Crystal record: MoVPtWSe8 (P2)

This crystal was built from MoVPt2Se8 (P2; itself made from PtSe2 by substitution) by replacing 50% of the Pt by W in an ordered pattern.

Method
Structure relaxed by r2SCAN+rVV10 in the program VASP. Also run on that structure: PBEsol+SOC (VASP). Relaxed separately: rev-vdW-DF2 (VASP).

Computing times, on virtual CPUs of a shared AMD EPYC server
Method | k-points | One run
r2SCAN+rVV10 (VASP) | 5×4×5 | not given
rev-vdW-DF2 (VASP) | 5×4×5 | not given
PBEsol+SOC (VASP) | 5×4×5 | not given
MS2 (GPAW) | 5×4×5 | 5.2 min on 8 CPUs
MN15-L (VASP) | 5×4×5 | not given
PBEsol+DMFT (w2dynamics) | 6×6×6 | not given
One run is the wall time to compute the 12-atom cell from scratch, at fixed geometry with those k-points, plus any analysis of its bands, orbitals and charges, which differs between methods. DMFT's k-points and times are for primitive cells, which can have fewer atoms, and one run covers its bands and all the iterations of its loop.

A machine-learned potential finds that this structure, once disturbed, distorts and gains at least 13 meV per atom. Optical values are for the mean permittivity over polarisations, from direct transitions, broadened by 0.1 eV or more, and lack excitons, local fields and phonons. They have a k-mesh of their own (8×6×8), which can leave them a few per cent off. Free electrons have Gaussian fillings of 0.2 eV here, and an assumed damping of 0.1 eV. In tests on known metals, the reflectance of orange or red light was typically 5 points off, but up to 30 in coloured ones such as copper and gold. In tests on known crystals, the index and extinction at 193 nm were typically 0.1 off, and at times 0.6. The density of states is a broadened average over interpolated bands, and can be 20% or more from the value at the Fermi level itself.

Structure
Monoclinic, P2 (No. 3), with a = 5.958 Å, b = 6.929 Å, c = 6.212 Å, β = 90.5°
V 1c (1/2, 0.281, 0)
Se 2e (0.151, 0.750, 0.775), 2e (0.343, 0.997, 0.228), 2e (0.182, 0.249, 0.717), 2e (0.331, 0.496, 0.258)
Mo 1a (0, 0.448, 0)
W 1a (0, 0.053, 0)
Pt 1c (1/2, 0.734, 0)

Properties
Property | Method and value
Formation energy (eV/atom) | r2SCAN+rVV10 gives −0.516, rev-vdW-DF2 gives −0.445
Volume per atom (Å³) | r2SCAN+rVV10 gives 21.37, rev-vdW-DF2 gives 21.06
Reflectance at 589 nm (%) | r2SCAN+rVV10 gives 38.4, rev-vdW-DF2 gives 41.5
Refractive index at 589 nm | r2SCAN+rVV10 gives 3.35, rev-vdW-DF2 gives 3.41
Extinction coefficient at 193 nm | r2SCAN+rVV10 gives 1.85, rev-vdW-DF2 gives 1.81
Density of states within 0.4 eV of E_F (states/eV per atom) | r2SCAN+rVV10 gives 0.41, rev-vdW-DF2 gives 0.47, PBEsol+SOC gives 0.48

It has no band gap in r2SCAN+rVV10, and the states at the Fermi level are mainly Se p, V d and Mo d. Dynamical mean-field theory (PBEsol+DMFT in w2dynamics; U = 3.2 eV and J = 0.53 eV on Mo d; U = 4.9 eV and J = 0.64 eV on V d; a static U of 3 eV on Se p) describes the paramagnet at 600 K. Such results depend on U and J, and some true Mott insulators stay metals. The paramagnet is a Fermi liquid. It has a mass enhancement of 1.3 and no large unscreened d moment.